Relaxed structures: Sc3RhGa2

Films of Sc3RhGa2 with (110) faces were cut to different thicknesses. Each has the bulk's composition, and bare surfaces. The in-plane lattice was held at the bulk's, and all atoms relaxed.

Sc3RhGa2 (P4/mmm), relaxed in PBEsol:
{"group": "P4/mmm", "cell": {"a": 3.282, "c": 9.748}, "sites": [["Ga", "2h", 0.5, 0.5, 0.1726], ["Rh", "1d", 0.5, 0.5, 0.5], ["Sc", "1a", 0, 0, 0], ["Sc", "2g", 0, 0, 0.3434]]}

Sc3RhGa2 (P4/mmm), relaxed in r2SCAN+D3(BJ)-ATM:
{"group": "P4/mmm", "cell": {"a": 3.299, "c": 9.781}, "sites": [["Ga", "2h", 0.5, 0.5, 0.1727], ["Rh", "1d", 0.5, 0.5, 0.5], ["Sc", "1a", 0, 0, 0], ["Sc", "2g", 0, 0, 0.3431]]}

The (110) surface of Sc3RhGa2 (P4/mmm), 4.6 Å film, relaxed in r2SCAN:
12
Lattice="9.8337 0 0 0 4.6805 0 0 0 15.3207" pbc="T T F"
Sc 0 2.34 6.334
Ga 1.679 0 6.43
Ga 8.155 0 6.43
Sc 3.369 2.34 6.493
Sc 6.464 2.34 6.493
Rh 4.917 0 6.714
Rh 4.917 2.34 8.607
Sc 3.369 0 8.827
Sc 6.464 0 8.827
Ga 1.679 2.34 8.891
Ga 8.155 2.34 8.891
Sc 0 0 8.987

The (110) surface of Sc3RhGa2 (P4/mmm), 4.6 Å film, relaxed in PBEsol:
12
Lattice="9.7478 0 0 0 4.6412 0 0 0 15.3207" pbc="T T F"
Sc 0 2.321 6.289
Ga 1.599 0 6.525
Ga 8.149 0 6.525
Sc 3.342 2.321 6.499
Sc 6.406 2.321 6.499
Rh 4.874 0 6.74
Rh 4.874 2.321 8.581
Sc 3.342 0 8.822
Sc 6.406 0 8.822
Ga 1.599 2.321 8.795
Ga 8.149 2.321 8.795
Sc 0 0 9.032

The (110) surface of Sc3RhGa2 (P4/mmm), 4.6 Å film, relaxed in r2SCAN+D3(BJ)-ATM:
12
Lattice="9.7868 0 0 0 4.6638 0 0 0 15.3207" pbc="T T F"
Sc 0 2.332 6.334
Ga 1.673 0 6.427
Ga 8.114 0 6.427
Sc 3.35 2.332 6.49
Sc 6.437 2.332 6.49
Rh 4.893 0 6.709
Rh 4.893 2.332 8.611
Sc 3.35 0 8.831
Sc 6.437 0 8.831
Ga 1.673 2.332 8.893
Ga 8.114 2.332 8.893
Sc 0 0 8.987

The (110) surface of Sc3RhGa2 (P4/mmm), 7.0 Å film, relaxed in r2SCAN:
18
Lattice="9.8337 0 0 0 4.6805 0 0 0 17.6415" pbc="T T F"
Ga 1.725 0 6.356
Ga 8.109 0 6.356
Sc 0 2.34 6.485
Sc 3.374 2.34 6.461
Sc 6.46 2.34 6.461
Rh 4.917 0 6.698
Sc 0 0 8.821
Sc 3.397 0 8.821
Sc 6.437 0 8.821
Ga 1.726 2.34 8.821
Rh 4.917 2.34 8.821
Ga 8.108 2.34 8.821
Rh 4.917 0 10.943
Sc 0 2.34 11.156
Sc 3.374 2.34 11.181
Sc 6.46 2.34 11.181
Ga 1.725 0 11.286
Ga 8.109 0 11.286

The (110) surface of Sc3RhGa2 (P4/mmm), 7.0 Å film, relaxed in PBEsol:
18
Lattice="9.7478 0 0 0 4.6412 0 0 0 17.6415" pbc="T T F"
Ga 1.698 0 6.399
Ga 8.049 0 6.399
Sc 0 2.321 6.526
Sc 3.358 2.321 6.471
Sc 6.39 2.321 6.471
Rh 4.874 0 6.71
Sc 0 0 8.821
Sc 3.365 0 8.821
Sc 6.383 0 8.821
Ga 1.724 2.321 8.821
Rh 4.874 2.321 8.821
Ga 8.023 2.321 8.821
Rh 4.874 0 10.931
Sc 0 2.321 11.115
Ga 1.698 0 11.242
Ga 8.049 0 11.242
Sc 3.358 2.321 11.17
Sc 6.39 2.321 11.17

The (110) surface of Sc3RhGa2 (P4/mmm), 7.0 Å film, relaxed in r2SCAN+D3(BJ)-ATM:
18
Lattice="9.7868 0 0 0 4.6638 0 0 0 17.6415" pbc="T T F"
Ga 1.716 0 6.361
Ga 8.071 0 6.361
Sc 0 2.332 6.484
Sc 3.357 2.332 6.46
Sc 6.43 2.332 6.46
Rh 4.893 0 6.697
Sc 0 0 8.821
Sc 3.376 0 8.821
Sc 6.411 0 8.821
Ga 1.717 2.332 8.821
Rh 4.893 2.332 8.821
Ga 8.07 2.332 8.821
Rh 4.893 0 10.944
Sc 0 2.332 11.158
Sc 3.357 2.332 11.181
Sc 6.43 2.332 11.181
Ga 1.716 0 11.281
Ga 8.071 0 11.281

The (110) surface of Sc3RhGa2 (P4/mmm), 9.3 Å film, relaxed in r2SCAN:
24
Lattice="9.8337 0 0 0 4.6805 0 0 0 19.9622" pbc="T T F"
Ga 1.71 0 6.342
Ga 8.124 0 6.342
Sc 0 2.34 6.412
Sc 3.373 2.34 6.454
Sc 6.461 2.34 6.454
Rh 4.917 0 6.714
Sc 0 0 8.821
Sc 3.388 0 8.805
Sc 6.446 0 8.805
Ga 1.706 2.34 8.791
Rh 4.917 2.34 8.786
Ga 8.128 2.34 8.791
Sc 0 2.34 11.141
Ga 1.706 0 11.171
Rh 4.917 0 11.176
Ga 8.128 0 11.171
Sc 3.388 2.34 11.157
Sc 6.446 2.34 11.157
Rh 4.917 2.34 13.248
Sc 0 0 13.55
Sc 3.373 0 13.508
Sc 6.461 0 13.508
Ga 1.71 2.34 13.62
Ga 8.124 2.34 13.62

The (110) surface of Sc3RhGa2 (P4/mmm), 9.3 Å film, relaxed in PBEsol:
24
Lattice="9.7478 0 0 0 4.6412 0 0 0 19.9622" pbc="T T F"
Ga 1.679 0 6.41
Ga 8.068 0 6.41
Sc 0 2.321 6.457
Sc 3.354 2.321 6.464
Sc 6.394 2.321 6.464
Rh 4.874 0 6.732
Sc 3.357 0 8.817
Sc 6.39 0 8.817
Ga 1.704 2.321 8.784
Rh 4.874 2.321 8.782
Ga 8.044 2.321 8.784
Sc 0 0 8.862
Sc 0 2.321 11.1
Sc 3.357 2.321 11.145
Sc 6.39 2.321 11.145
Ga 1.704 0 11.178
Rh 4.874 0 11.18
Ga 8.044 0 11.178
Rh 4.874 2.321 13.231
Sc 0 0 13.506
Sc 3.354 0 13.498
Sc 6.394 0 13.498
Ga 1.679 2.321 13.552
Ga 8.068 2.321 13.552

The (110) surface of Sc3RhGa2 (P4/mmm), 9.3 Å film, relaxed in r2SCAN+D3(BJ)-ATM:
24
Lattice="9.7868 0 0 0 4.6638 0 0 0 19.9622" pbc="T T F"
Ga 1.7 0 6.355
Ga 8.087 0 6.355
Sc 0 2.332 6.424
Sc 3.357 2.332 6.453
Sc 6.43 2.332 6.453
Rh 4.893 0 6.714
Sc 0 0 8.829
Sc 3.369 0 8.808
Sc 6.418 0 8.808
Ga 1.702 2.332 8.793
Rh 4.893 2.332 8.791
Ga 8.085 2.332 8.793
Sc 0 2.332 11.133
Ga 1.702 0 11.169
Rh 4.893 0 11.171
Ga 8.085 0 11.169
Sc 3.369 2.332 11.154
Sc 6.418 2.332 11.154
Rh 4.893 2.332 13.248
Sc 0 0 13.538
Sc 3.357 0 13.509
Sc 6.43 0 13.509
Ga 1.7 2.332 13.608
Ga 8.087 2.332 13.608
